Ni2SbAsO8 (Imm2)

Ni2SbAsO8 was built from NiBiO4 (I41md) by replacing 50% of the Bi by Sb in an ordered pattern, then replacing Bi by As.

Our DFT code relaxed the cell in r2SCAN, with our DFT code's soft PAW datasets, plane waves to 500 eV, Gaussian smearing of 0.1 eV. A copy was also relaxed with PBEsol (our DFT code) and the machine-learned potential SevenNet-0.

Computing times, on virtual CPUs of a shared AMD EPYC server
Method | k-points | One run
r2SCAN (our DFT code) | 7×7×7 | 3.7 min on 1 CPU
r2SCAN (VASP) | 7×7×7 | not given
PBEsol (our DFT code) | 7×7×7 | 2.4 min on 1 CPU
r2SCAN+rVV10 (our DFT code) | 7×7×7 | 2 min on 1 CPU
mBEEF (VASP) | 7×7×7 | not given
HSE06 (our DFT code) | 7×7×7 | 3.2 min on 12 CPUs
SevenNet-0 | n/a | under 1 s on 1 CPU
One run is the wall time to compute the 12-atom cell from scratch, at fixed geometry with those k-points, plus any analysis of its bands, orbitals and charges, which differs between methods.

r2SCAN tends to overstate a metal's moments. r2SCAN often misses the gap of magnetic compounds like this one. The density of states is a broadened average over interpolated bands, and can be 20% or more from the value at the Fermi level itself. Bulk Ni2SbAsO8 was computed with parallel spins. At its relaxed geometry under PBEsol, one antiparallel start ends within 15 meV per magnetic atom, so the true order is left open. That test may not hold for r2SCAN, which finds much larger moments.

The crystal is orthorhombic, Imm2 (No. 44), with a = 6.317 Å, b = 6.384 Å, c = 5.860 Å. Its sites are O 4d (0, 0.314, 0.236), 4c (0.199, 0, 0.004), 4d (0, 0.316, 0.760), 4c (0.200, 0, 0.492); Ni 2a (0, 0, 0.240), 2b (0, 1/2, 0.492); Sb 2a (0, 0, 0.751); As 2b (0, 1/2, 0.001).

Property | r2SCAN | PBEsol | SevenNet-0
Formation energy (eV/atom) | −1.248 | −1.090 | n/a
Spin moment per atom (μB) | 0.17 | 0.16 | n/a
Volume per atom (Å³) | 9.85 | 9.85 | 10.50
Bulk modulus (GPa) | n/a | n/a | 103
Density of states within 0.4 eV of E_F (states/eV per atom) | 0.12 | 0.27 | n/a
Highest phonon at Γ (cm⁻¹) | n/a | 770 | 702

It has no band gap in r2SCAN, and the states at the Fermi level are mainly O p and Ni d. PBEsol+DMFT in the program w2dynamics has no result, as its Monte Carlo chains stayed in different states.

At 0 K, PBEsol finds almost no stiffness against one strain.